Nd2Al2SiGe3 (P3m1)

Nd2Al2SiGe3 was modelled from LaAlSi2 (P-3m1) by replacing La by Nd, then replacing 75% of the Si by Ge in an ordered pattern.

Structure relaxed by PBEsol in our DFT code. Relaxed separately: the machine-learned potential MACE-MPA-0.

Computing times, on virtual CPUs of a shared AMD EPYC server
Method | k-points | One run
PBEsol (our DFT code) | 11×11×4 | 83 s on 6 CPUs
MACE-MPA-0 | n/a | under 1 s on 1 CPU
One run is the wall time to compute the 8-atom cell from scratch, at fixed geometry with those k-points, plus any analysis of its bands, orbitals and charges, which differs between methods.

PBEsol: Without U the 4f levels lie too near the Fermi level. The density of states is a broadened average over interpolated bands, and can be 20% or more from the value at the Fermi level itself. The spins were started parallel, and another order may lie lower.

Formation energy (eV/atom): PBEsol gives −0.553, MACE-MPA-0 gives −0.500
Spin moment per atom (μB): PBEsol gives 0.87
Volume per atom (Å³): PBEsol gives 20.96, MACE-MPA-0 gives 21.90
Bulk modulus (GPa): MACE-MPA-0 gives 68
Density of states within 0.4 eV of E_F (states/eV per atom): PBEsol gives 1.62

It has no band gap in PBEsol, and the states at the Fermi level are mainly Nd f. r2SCAN in the program VASP has no result, as it failed a test of convergence. The hybrid HSE12 in our DFT code has no result, as its electronic state failed the program's own checks.

At 0 K, MACE-MPA-0 finds no imaginary vibration in a supercell of 32 atoms. Its PBEsol energy of mixing from NdAlSi2 and NdAlGe2 in the P-3m1 structure is −5 meV/atom.

The crystal is trigonal (P3m1). Its primitive cell in POSCAR format:
Nd2Al2SiGe3
1.0
-4.178 0 0
2.089 -3.6183 0
0 0 11.0923
Al Ge Si Nd
2 3 1 2
Direct
0.3333 0.6667 0.4157
0.6667 0.3333 0.5846
0.3333 0.6667 0.021
0.3333 0.6667 0.6506
0.6667 0.3333 0.3496
0.6667 0.3333 0.9779
0 0 0.184
0 0 0.8166